Relaxed structures: Hf2TiCN2

Biaxial strain was applied to Hf2TiCN2 in the (11-20) plane. Positive strain is tensile. The atoms and the rest of the lattice relaxed, so that the only stress is the imposed one.

Hf2TiCN2 (P3m1), -0.5% biaxial strain in the (11-20) plane, relaxed in PBE (Quantum ESPRESSO):
{"group": "Cm", "cell": {"a": 5.497, "b": 3.199, "c": 7.683, "beta": 90.0}, "sites": [["C", "2a", 0.167, 0.5, 0.1557], ["Hf", "2a", 0.1666, 0.5, 0.6766], ["Hf", "2a", 0.3331, 0, 0.3224], ["N", "2a", 0.0001, 0, 0.5065], ["N", "2a", 0.3328, 0, 0.8356], ["Ti", "2a", 0.0004, 0, 0.0033]]}

Hf2TiCN2 (P3m1), +0.5% biaxial strain in the (11-20) plane, relaxed in PBE (Quantum ESPRESSO):
{"group": "Cm", "cell": {"a": 5.553, "b": 3.181, "c": 7.76, "beta": 90.0}, "sites": [["C", "2a", 0.3337, 0, 0.844], ["Hf", "2a", 0.1664, 0.5, 0.6777], ["Hf", "2a", 0.3333, 0, 0.3236], ["N", "2a", 0.0001, 0, 0.4934], ["N", "2a", 0.1662, 0.5, 0.1651], ["Ti", "2a", 0.0005, 0, 0.9961]]}

Hf2TiCN2 (P3m1), +1% biaxial strain in the (11-20) plane, relaxed in PBE (Quantum ESPRESSO):
{"group": "Cm", "cell": {"a": 5.58, "b": 3.172, "c": 7.799, "beta": 90.0}, "sites": [["C", "2a", 0.334, 0, 0.8439], ["Hf", "2a", 0.1661, 0.5, 0.6778], ["Hf", "2a", 0.3332, 0, 0.3237], ["N", "2a", 0.0001, 0, 0.4933], ["N", "2a", 0.1656, 0.5, 0.1654], ["Ti", "2a", 0.001, 0, 0.9958]]}

Hf2TiCN2 (P3m1), +1% biaxial strain in the (11-20) plane, other dimensions held, relaxed in PBE (Quantum ESPRESSO):
{"group": "Cm", "cell": {"a": 5.58, "b": 3.19, "c": 7.799, "beta": 90.0}, "sites": [["C", "2a", 0.3338, 0, 0.8437], ["Hf", "2a", 0.1663, 0.5, 0.678], ["Hf", "2a", 0.3333, 0, 0.3236], ["N", "2a", 0.0001, 0, 0.4931], ["N", "2a", 0.166, 0.5, 0.1659], ["Ti", "2a", 0.0006, 0, 0.9956]]}
